Relaxed structures: V12SnGe3

In V12SnGe3, one Ge atom in 6 (site 2 of 2) was replaced by Al or As. All runs used one cell of 32 atoms, in which the atoms and the lattice relaxed.

V12SnGe3 (Pmmm), relaxed in r2SCAN:
{"group": "Pmmm", "cell": {"a": 4.767, "b": 4.811, "c": 9.567}, "sites": [["Ge", "1h", 0.5, 0.5, 0.5], ["Ge", "2q", 0, 0, 0.2515], ["Sn", "1f", 0.5, 0.5, 0], ["V", "2i", 0.2367, 0, 0], ["V", "2j", 0.2563, 0, 0.5], ["V", "2r", 0, 0.5, 0.1341], ["V", "2r", 0, 0.5, 0.3748], ["V", "4v", 0.5, 0.2461, 0.2591]]}

V12SnGe3 (Pmmm), relaxed in PBEsol:
{"group": "Pmmm", "cell": {"a": 4.732, "b": 4.782, "c": 9.503}, "sites": [["Ge", "1h", 0.5, 0.5, 0.5], ["Ge", "2q", 0, 0, 0.252], ["Sn", "1f", 0.5, 0.5, 0], ["V", "2i", 0.2341, 0, 0], ["V", "2j", 0.2565, 0, 0.5], ["V", "2r", 0, 0.5, 0.1356], ["V", "2r", 0, 0.5, 0.374], ["V", "4v", 0.5, 0.2442, 0.2592]]}

V12SnGe3 (Pmmm), relaxed in r2SCAN+D3(BJ):
{"group": "Pmmm", "cell": {"a": 4.74, "b": 4.775, "c": 9.509}, "sites": [["Ge", "1h", 0.5, 0.5, 0.5], ["Ge", "2q", 0, 0, 0.2516], ["Sn", "1f", 0.5, 0.5, 0], ["V", "2i", 0.2361, 0, 0], ["V", "2j", 0.2566, 0, 0.5], ["V", "2r", 0, 0.5, 0.1338], ["V", "2r", 0, 0.5, 0.3753], ["V", "4v", 0.5, 0.2461, 0.2591]]}

V12SnGe3 (Pmmm), relaxed in HSE06:
{"group": "Pmmm", "cell": {"a": 4.764, "b": 4.801, "c": 9.475}, "sites": [["Ge", "1h", 0.5, 0.5, 0.5], ["Ge", "2q", 0, 0, 0.2502], ["Sn", "1f", 0.5, 0.5, 0], ["V", "2i", 0.241, 0, 0], ["V", "2j", 0.2604, 0, 0.5], ["V", "2r", 0, 0.5, 0.1321], ["V", "2r", 0, 0.5, 0.3748], ["V", "4v", 0.5, 0.2448, 0.2596]]}

Al substituting for Ge (site 2 of 2) in V12SnGe3 (Pmmm), 1 in 6, relaxed in r2SCAN:
{"group": "Fmm2", "cell": {"a": 9.527, "b": 9.64, "c": 19.19}, "sites": [["Al", "4a", 0, 0, 0.8749], ["Ge", "4a", 0, 0, 0.1272], ["Ge", "4a", 0, 0, 0.3738], ["Ge", "4a", 0, 0, 0.6253], ["Ge", "8b", 0.25, 0.25, 0.2496], ["Sn", "8b", 0.25, 0.25, 0.4997], ["V", "8c", 0, 0.2457, 0.4325], ["V", "8c", 0, 0.2478, 0.0672], ["V", "8c", 0, 0.2486, 0.313], ["V", "8c", 0, 0.2495, 0.6875], ["V", "8d", 0.1165, 0, 0.002], ["V", "8d", 0.1178, 0, 0.4994], ["V", "8d", 0.1281, 0, 0.7496], ["V", "8d", 0.1292, 0, 0.2502], ["V", "16e", 0.2473, 0.1235, 0.3698], ["V", "16e", 0.2496, 0.1234, 0.1295]]}

Al substituting for Ge (site 2 of 2) in V12SnGe3 (Pmmm), 1 in 6, relaxed in PBEsol:
{"group": "Fmm2", "cell": {"a": 9.458, "b": 9.587, "c": 19.052}, "sites": [["Al", "4a", 0, 0, 0.8746], ["Ge", "4a", 0, 0, 0.1273], ["Ge", "4a", 0, 0, 0.3738], ["Ge", "4a", 0, 0, 0.6255], ["Ge", "8b", 0.25, 0.25, 0.2497], ["Sn", "8b", 0.25, 0.25, 0.4997], ["V", "8c", 0, 0.2466, 0.4318], ["V", "8c", 0, 0.2485, 0.3133], ["V", "8c", 0, 0.2486, 0.0679], ["V", "8c", 0, 0.2494, 0.6872], ["V", "8d", 0.1155, 0, 0.0017], ["V", "8d", 0.1171, 0, 0.4997], ["V", "8d", 0.1285, 0, 0.7494], ["V", "8d", 0.1297, 0, 0.2502], ["V", "16e", 0.2474, 0.1226, 0.3698], ["V", "16e", 0.2498, 0.1226, 0.1295]]}

Al substituting for Ge (site 2 of 2) in V12SnGe3 (Pmmm), 1 in 6, relaxed in r2SCAN+D3(BJ):
{"group": "Fmm2", "cell": {"a": 9.472, "b": 9.573, "c": 19.06}, "sites": [["Al", "4a", 0, 0, 0.8749], ["Ge", "4a", 0, 0, 0.1271], ["Ge", "4a", 0, 0, 0.3739], ["Ge", "4a", 0, 0, 0.6254], ["Ge", "8b", 0.25, 0.25, 0.2496], ["Sn", "8b", 0.25, 0.25, 0.4997], ["V", "8c", 0, 0.2465, 0.4326], ["V", "8c", 0, 0.2483, 0.0671], ["V", "8c", 0, 0.2487, 0.3126], ["V", "8c", 0, 0.2495, 0.6879], ["V", "8d", 0.1164, 0, 0.0018], ["V", "8d", 0.1177, 0, 0.4996], ["V", "8d", 0.1285, 0, 0.7496], ["V", "8d", 0.1293, 0, 0.2502], ["V", "16e", 0.2477, 0.1234, 0.3698], ["V", "16e", 0.2497, 0.1234, 0.1295]]}

As substituting for Ge (site 2 of 2) in V12SnGe3 (Pmmm), 1 in 6, relaxed in r2SCAN:
{"group": "Fmm2", "cell": {"a": 9.539, "b": 9.605, "c": 19.118}, "sites": [["As", "4a", 0, 0, 0.8742], ["Ge", "4a", 0, 0, 0.1251], ["Ge", "4a", 0, 0, 0.3743], ["Ge", "4a", 0, 0, 0.6261], ["Ge", "8b", 0.25, 0.25, 0.2501], ["Sn", "8b", 0.25, 0.25, 0.0001], ["V", "8c", 0, 0.2488, 0.9332], ["V", "8c", 0, 0.2492, 0.5669], ["V", "8c", 0, 0.2495, 0.8126], ["V", "8c", 0, 0.2498, 0.1873], ["V", "8d", 0.118, 0, 0.5], ["V", "8d", 0.1191, 0, 0.9992], ["V", "8d", 0.1268, 0, 0.25], ["V", "8d", 0.1276, 0, 0.7505], ["V", "16e", 0.249, 0.1224, 0.8708], ["V", "16e", 0.25, 0.1229, 0.1294]]}

As substituting for Ge (site 2 of 2) in V12SnGe3 (Pmmm), 1 in 6, relaxed in PBEsol:
{"group": "Fmm2", "cell": {"a": 9.475, "b": 9.539, "c": 18.991}, "sites": [["As", "4a", 0, 0, 0.874], ["Ge", "4a", 0, 0, 0.1253], ["Ge", "4a", 0, 0, 0.3739], ["Ge", "4a", 0, 0, 0.6263], ["Ge", "8b", 0.25, 0.25, 0.2501], ["Sn", "8b", 0.25, 0.25, 0.0001], ["V", "8c", 0, 0.2487, 0.9327], ["V", "8c", 0, 0.2494, 0.8128], ["V", "8c", 0, 0.2494, 0.5675], ["V", "8c", 0, 0.2498, 0.187], ["V", "8d", 0.1168, 0, 0.5], ["V", "8d", 0.1181, 0, 0.9992], ["V", "8d", 0.1264, 0, 0.2499], ["V", "8d", 0.1272, 0, 0.7505], ["V", "16e", 0.2489, 0.1217, 0.8708], ["V", "16e", 0.2499, 0.1215, 0.1294]]}

As substituting for Ge (site 2 of 2) in V12SnGe3 (Pmmm), 1 in 6, relaxed in r2SCAN+D3(BJ):
{"group": "Fmm2", "cell": {"a": 9.481, "b": 9.536, "c": 19.001}, "sites": [["As", "4a", 0, 0, 0.8741], ["Ge", "4a", 0, 0, 0.1251], ["Ge", "4a", 0, 0, 0.3741], ["Ge", "4a", 0, 0, 0.6261], ["Ge", "8b", 0.25, 0.25, 0.2502], ["Sn", "8b", 0.25, 0.25, 0.0001], ["V", "8c", 0, 0.2486, 0.9333], ["V", "8c", 0, 0.249, 0.5668], ["V", "8c", 0, 0.2494, 0.8124], ["V", "8c", 0, 0.2498, 0.1875], ["V", "8d", 0.1177, 0, 0.5], ["V", "8d", 0.119, 0, 0.9992], ["V", "8d", 0.1271, 0, 0.2499], ["V", "8d", 0.1278, 0, 0.7504], ["V", "16e", 0.2489, 0.1225, 0.8708], ["V", "16e", 0.2499, 0.1229, 0.6295]]}

As substituting for Ge (site 2 of 2) in V12SnGe3 (Pmmm), 1 in 6, relaxed in HSE06:
{"group": "Fmm2", "cell": {"a": 9.522, "b": 9.556, "c": 18.993}, "sites": [["As", "4a", 0, 0, 0.8746], ["Ge", "4a", 0, 0, 0.1248], ["Ge", "4a", 0, 0, 0.3748], ["Ge", "4a", 0, 0, 0.6254], ["Ge", "8b", 0.25, 0.25, 0.2501], ["Sn", "8b", 0.25, 0.25, 0.0001], ["V", "8c", 0, 0.2482, 0.9345], ["V", "8c", 0, 0.249, 0.5656], ["V", "8c", 0, 0.2492, 0.8125], ["V", "8c", 0, 0.2498, 0.6874], ["V", "8d", 0.1199, 0, 0.5001], ["V", "8d", 0.1203, 0, 0.999], ["V", "8d", 0.1283, 0, 0.7504], ["V", "8d", 0.1283, 0, 0.25], ["V", "16e", 0.2484, 0.1227, 0.8707], ["V", "16e", 0.25, 0.1227, 0.6295]]}
